Monoclinic KH3Cu2S2O10 from first principles

The starting structure is a calculated one from the Materials Cloud three-dimensional crystals database, as copied in the data set Massive Atomic Diversity.

VASP relaxed the cell in r2SCAN, with PBE PAW potentials (H, O, S, K_sv, Cu), a 520 eV cutoff, Gaussian smearing of 0.02 eV. That geometry also served for the hybrid HSE06 (VASP).

Computing times, on virtual CPUs of a shared Intel Xeon server
Method | k-points | One run
r2SCAN (VASP) | 4×4×3 | not given
r2SCAN (GPAW) | 4×4×3 | 24 min on 8 CPUs
revTPSS (VASP) | 4×4×3 | not given
B3PW91 (VASP) | 2×2×2 | not given
HSE06 (VASP) | 2×2×2 | not given
One run is the wall time to compute the 18-atom cell from scratch, at fixed geometry with those k-points, plus any analysis of its bands, orbitals and charges, which differs between methods.

The formation energy's elemental references include the S8 molecule. Bulk KH3Cu2S2O10 was computed with parallel spins. At its relaxed geometry under PBEsol, one antiparallel start ends within 15 meV per magnetic atom, so the true order is left open.

The crystal is monoclinic (C2/m). Its primitive cell in POSCAR format:
KH3Cu2S2O10
1.0
4.4756 -3.122 0.0357
4.4756 3.122 0.0357
-3.6659 0 6.7073
H O S K Cu
3 10 2 1 2
Direct
0 0 0.5
0.203 0.203 0.7188
0.797 0.797 0.2812
0.1534 0.1534 0.5735
0.8466 0.8466 0.4265
0.3126 0.3126 0.9968
0.6874 0.6874 0.0032
0.3175 0.3175 0.3147
0.6825 0.6825 0.6853
0.7251 0.3343 0.2686
0.2749 0.6657 0.7314
0.6657 0.2749 0.7314
0.3343 0.7251 0.2686
0.4202 0.4202 0.2102
0.5798 0.5798 0.7898
0 0 0
0 0.5 0.5
0.5 0 0.5

Method | Band gap (eV) | Formation energy (eV/atom) | Spin moment per atom (μB) | Volume per atom (Å³)
r2SCAN | 1.14 | −1.382 | 0.11 | 10.46
HSE06 | 3.87 | n/a | 0.11 | n/a

In r2SCAN the valence edge is mainly Cu d and O p; the conduction edge is mainly Cu d. TASK in the program GPAW has no result, as it didn't converge within the allowed steps. PBEsol+DMFT in the program w2dynamics has no result, as its Monte Carlo chains kept copper's hole in too low an orbital.

At 0 K, the machine-learned potential SevenNet-0 finds it unstable, with imaginary vibration at the zone centre (down to 415i cm⁻¹).